Relaxed structures: NaZr2VF11

In NaZr2VF11, one F atom in 22 (site 4 of 5) was replaced by O, S or Cl. All runs used one cell of 30 atoms, in which the atoms and the lattice relaxed.

NaZr2VF11 (C2/m), spin-polarized, relaxed in r2SCAN:
{"group": "C2/m", "cell": {"a": 9.18, "b": 6.753, "c": 7.802, "beta": 116.41}, "sites": [["F", "2d", 0, 0.5, 0.5], ["F", "4g", 0, 0.3287, 0], ["F", "4i", 0.2341, 0.5, 0.8934], ["F", "4i", 0.25, 0, 0.6473], ["F", "8j", 0.013, 0.2056, 0.3086], ["Na", "2a", 0, 0, 0], ["V", "2c", 0, 0, 0.5], ["Zr", "4i", 0.0039, 0.5, 0.2342]]}

NaZr2VF11 (C2/m), spin-polarized, relaxed in r2SCAN+rVV10:
{"group": "C2/m", "cell": {"a": 9.153, "b": 6.719, "c": 7.781, "beta": 116.58}, "sites": [["F", "2d", 0, 0.5, 0.5], ["F", "4g", 0, 0.3279, 0], ["F", "4i", 0.2355, 0.5, 0.8957], ["F", "4i", 0.2498, 0, 0.6481], ["F", "8j", 0.0134, 0.2045, 0.3081], ["Na", "2a", 0, 0, 0], ["V", "2c", 0, 0, 0.5], ["Zr", "4i", 0.0034, 0.5, 0.2337]]}

O substituting for F (site 4 of 5) in NaZr2VF11 (C2/m), 1 in 22, spin-polarized, relaxed in r2SCAN:
30
Lattice="0 -6.7498 0 -1.1398 3.3749 -6.9401 9.0835 0 -0.0139" pbc="T T T"
Na 7.889 -3.375 -6.746
Na 3.252 0 -6.608
F 5.412 0 -6.175
O 0.834 -3.375 -5.964
Zr 2.517 -3.375 -5.374
Zr 7.184 0 -5.38
F 7.033 -2.006 -4.812
F 2.521 -1.321 -4.767
F 2.521 1.321 -4.767
F 7.033 2.006 -4.812
F 4.638 -3.375 -4.551
F -0.029 0 -4.536
V 6.244 -3.375 -3.528
V 1.702 0 -3.508
F 6.265 0 -3.523
F 2.065 -3.375 -3.265
F 7.995 -3.375 -2.538
F 3.429 0 -2.489
F 0.891 -5.358 -2.259
F 5.517 -4.756 -2.25
F 5.517 -1.994 -2.25
F 0.891 -1.392 -2.259
Zr 0.792 -3.375 -1.673
Zr 5.304 0 -1.651
F 7.057 0 -0.814
F 2.37 -3.375 -0.545
F 4.54 -5.572 -0.086
F 8.998 -4.537 -0.088
F 8.998 -2.213 -0.088
F 4.54 -1.178 -0.086

O substituting for F (site 4 of 5) in NaZr2VF11 (C2/m), 1 in 22, spin-polarized, relaxed in PBEsol:
30
Lattice="0 -6.7415 0 -1.1523 3.3707 -6.9371 9.0624 0 0.0059" pbc="T T T"
Na 7.868 -3.371 -6.743
Na 3.237 0 -6.612
F 5.404 0 -6.146
O 0.835 -3.371 -5.975
Zr 2.507 -3.371 -5.361
Zr 7.167 0 -5.346
F 7.008 -2.001 -4.778
F 7.008 2.001 -4.778
F 2.489 -1.316 -4.749
F 2.489 1.316 -4.749
F 4.621 -3.371 -4.516
F -0.03 0 -4.505
V 6.222 -3.371 -3.503
V 1.689 0 -3.496
F 6.223 0 -3.511
F 2.022 -3.371 -3.277
F 7.968 -3.371 -2.524
F 3.403 0 -2.492
F 0.894 -5.357 -2.252
F 0.894 -1.384 -2.252
F 5.494 -4.747 -2.236
F 5.494 -1.994 -2.236
Zr 0.776 -3.371 -1.674
Zr 5.277 0 -1.646
F 7.032 0 -0.827
F 2.368 -3.371 -0.575
F 4.534 -5.568 -0.071
F 8.985 -4.529 -0.06
F 8.985 -2.213 -0.06
F 4.534 -1.173 -0.071

O substituting for F (site 4 of 5) in NaZr2VF11 (C2/m), 1 in 22, spin-polarized, relaxed in r2SCAN+rVV10:
30
Lattice="0 -6.7211 0 -1.1268 3.3605 -6.9008 9.0523 0 -0.0258" pbc="T T T"
Na 7.858 -3.361 -6.696
Na 3.252 0 -6.582
F 5.399 0 -6.184
O 0.82 -3.361 -5.894
Zr 7.163 0 -5.373
Zr 2.519 -3.361 -5.34
F 7.024 -2 -4.797
F 7.024 2 -4.797
F 2.539 -1.312 -4.74
F 2.539 1.312 -4.74
F 4.638 -3.361 -4.561
F -0.015 0 -4.534
V 6.231 -3.361 -3.517
V 1.7 0 -3.499
F 6.227 0 -3.525
F 2.125 -3.361 -3.219
F 7.971 -3.361 -2.527
F 3.404 0 -2.464
F 0.879 -5.336 -2.265
F 0.879 -1.385 -2.265
F 5.492 -4.73 -2.243
F 5.492 -1.991 -2.243
Zr 0.801 -3.361 -1.667
Zr 5.285 0 -1.648
F 7.037 0 -0.81
F 2.354 -3.361 -0.502
F 4.512 -5.544 -0.092
F 8.963 -4.524 -0.11
F 8.963 -2.197 -0.11
F 4.512 -1.177 -0.092

S substituting for F (site 4 of 5) in NaZr2VF11 (C2/m), 1 in 22, spin-polarized, relaxed in r2SCAN:
30
Lattice="0 -6.8161 0 -1.1633 3.408 -6.6764 9.2538 0 -0.019" pbc="T T T"
F 5.498 0 -5.955
Zr 7.335 0 -5.291
Zr 2.769 -3.408 -5.008
F 7.041 -1.988 -4.705
F 7.041 1.988 -4.705
S 0.451 -3.408 -4.621
F 2.761 -1.334 -4.597
F 2.761 1.334 -4.597
F 4.777 -3.408 -4.495
F -0.018 0 -4.44
V 1.774 0 -3.495
V 6.395 -3.408 -3.412
F 6.589 0 -3.304
F 2.736 -3.408 -2.897
F 3.484 0 -2.45
F 8.004 -3.408 -2.259
F 1.028 -5.444 -2.242
F 5.562 -4.81 -2.191
F 5.562 -2.006 -2.191
F 1.028 -1.372 -2.242
Zr 0.83 -3.408 -1.893
Zr 5.357 0 -1.646
F 6.969 0 -0.561
F 2.229 -3.408 -0.497
F 9.155 -4.584 -0.22
F 9.155 -2.232 -0.22
F 4.435 -5.66 -0.111
F 4.435 -1.156 -0.111
Na 9.112 0 -0.057
Na 4.472 -3.408 -0.014

S substituting for F (site 4 of 5) in NaZr2VF11 (C2/m), 1 in 22, spin-polarized, relaxed in PBEsol:
30
Lattice="0 -6.811 0 -1.1827 3.4055 -6.6754 9.2195 0 0.0138" pbc="T T T"
F 5.473 0 -5.896
Zr 7.309 0 -5.251
Zr 2.744 -3.405 -4.989
F 7.016 -1.989 -4.663
F 7.016 1.989 -4.663
S 0.434 -3.405 -4.589
F 2.715 -1.332 -4.585
F 2.715 1.332 -4.585
F 4.753 -3.405 -4.47
F -0.012 0 -4.434
V 1.758 0 -3.482
V 6.359 -3.405 -3.385
F 6.566 0 -3.273
F 2.719 -3.405 -2.894
F 3.462 0 -2.456
F 1.014 -5.44 -2.253
F 1.014 -1.371 -2.253
F 5.531 -4.806 -2.175
F 7.952 -3.405 -2.232
F 5.531 -2.005 -2.175
Zr 0.811 -3.405 -1.904
Zr 5.324 0 -1.632
F 6.931 0 -0.553
F 2.212 -3.405 -0.518
F 9.117 -4.579 -0.189
F 9.117 -2.232 -0.189
F 4.41 -5.659 -0.094
F 4.41 -1.152 -0.094
Na 4.457 -3.405 -0.015
Na 9.07 0 0.012

S substituting for F (site 4 of 5) in NaZr2VF11 (C2/m), 1 in 22, spin-polarized, relaxed in r2SCAN+rVV10:
30
Lattice="0 -6.7885 0 -1.1301 3.3943 -6.6196 9.2147 0 -0.0581" pbc="T T T"
F 5.471 0 -5.935
Zr 7.313 0 -5.277
Zr 2.758 -3.394 -4.986
F 7.011 -1.975 -4.697
F 7.011 1.975 -4.697
S 0.439 -3.394 -4.589
F 2.767 -1.329 -4.577
F 2.767 1.329 -4.577
F 4.763 -3.394 -4.498
F -0.001 0 -4.408
V 1.784 0 -3.477
V 6.375 -3.394 -3.418
F 6.635 0 -3.266
F 2.74 -3.394 -2.871
F 3.494 0 -2.45
F 7.972 -3.394 -2.263
F 1.035 -5.435 -2.206
F 5.542 -4.787 -2.195
F 5.542 -2.002 -2.195
F 1.035 -1.354 -2.206
Zr 0.833 -3.394 -1.87
Zr 5.361 0 -1.641
F 2.228 -3.394 -0.471
F 6.962 0 -0.542
F 9.113 -4.568 -0.258
F 9.113 -2.22 -0.258
Na 9.151 0 -0.237
F 4.406 -5.633 -0.133
Na 4.453 -3.394 -0.058
F 4.406 -1.155 -0.133

Cl substituting for F (site 4 of 5) in NaZr2VF11 (C2/m), 1 in 22, spin-polarized, relaxed in r2SCAN:
30
Lattice="0 -6.7556 0 -1.2271 3.3778 -7.0105 9.3371 0 0.0583" pbc="T T T"
F 3.593 -2.219 -6.939
F 3.593 2.219 -6.939
Na 3.361 0 -6.791
Na 7.574 -3.378 -6.617
Cl 0.779 -3.378 -6.417
F 5.589 0 -6.196
Zr 2.877 -3.378 -5.264
Zr 7.355 0 -5.336
F 7.214 -1.992 -4.769
F 2.624 -1.381 -4.793
F 2.624 1.381 -4.793
F 7.214 1.992 -4.769
F 4.753 -3.378 -4.555
F -0.108 0 -4.594
F 6.264 0 -3.554
V 1.704 0 -3.522
F 2.07 -3.378 -3.352
V 6.453 -3.378 -3.403
F 8.25 -3.378 -2.405
F 3.485 0 -2.433
F 0.885 -5.313 -2.287
F 0.885 -1.443 -2.287
F 5.548 -4.77 -2.17
F 5.548 -1.986 -2.17
Zr 0.785 -3.378 -1.652
Zr 5.362 0 -1.662
F 7.183 0 -0.958
F 2.449 -3.378 -0.611
F 9.257 -4.544 0.015
F 9.257 -2.212 0.015

Cl substituting for F (site 4 of 5) in NaZr2VF11 (C2/m), 1 in 22, spin-polarized, relaxed in PBEsol:
30
Lattice="0 -6.7389 0 -1.2276 3.3694 -6.994 9.2932 0 0.0665" pbc="T T T"
F 3.594 -2.212 -6.91
F 3.594 2.212 -6.91
Na 3.34 0 -6.781
Na 7.543 -3.369 -6.607
Cl 0.801 -3.369 -6.46
F 5.578 0 -6.169
Zr 7.329 0 -5.298
Zr 2.851 -3.369 -5.249
F 2.582 -1.372 -4.772
F 2.582 1.372 -4.772
F 7.175 -1.994 -4.73
F 7.175 1.994 -4.73
F 4.709 -3.369 -4.477
F -0.096 0 -4.543
V 1.695 0 -3.502
F 6.215 0 -3.542
F 1.979 -3.369 -3.378
V 6.41 -3.369 -3.388
F 8.185 -3.369 -2.406
F 3.462 0 -2.447
F 0.884 -5.314 -2.272
F 0.884 -1.425 -2.272
F 5.535 -4.75 -2.159
F 5.535 -1.988 -2.159
Zr 0.763 -3.369 -1.654
Zr 5.333 0 -1.653
F 7.16 0 -0.981
F 2.444 -3.369 -0.658
F 9.228 -4.532 0.038
F 9.228 -2.207 0.038

Cl substituting for F (site 4 of 5) in NaZr2VF11 (C2/m), 1 in 22, spin-polarized, relaxed in r2SCAN+rVV10:
30
Lattice="0 -6.7233 0 -1.2187 3.3616 -6.9812 9.2759 0 0.0576" pbc="T T T"
F 3.589 -2.205 -6.902
F 3.589 2.205 -6.902
Na 3.35 0 -6.786
Na 7.501 -3.362 -6.589
Cl 0.766 -3.362 -6.374
F 5.553 0 -6.225
Zr 7.295 0 -5.316
Zr 2.868 -3.362 -5.232
F 2.619 -1.369 -4.768
F 2.619 1.369 -4.768
F 7.185 -1.983 -4.732
F 7.185 1.983 -4.732
F 4.755 -3.362 -4.565
F -0.106 0 -4.585
F 6.129 0 -3.585
V 1.686 0 -3.511
V 6.416 -3.362 -3.376
F 2.117 -3.362 -3.299
F 8.191 -3.362 -2.366
F 3.433 0 -2.395
F 0.865 -5.288 -2.285
F 0.865 -1.435 -2.285
F 5.488 -4.737 -2.157
F 5.488 -1.986 -2.157
Zr 5.316 0 -1.656
Zr 0.791 -3.362 -1.634
F 7.17 0 -1.034
F 2.439 -3.362 -0.568
F 9.197 -4.531 0.018
F 9.197 -2.192 0.018
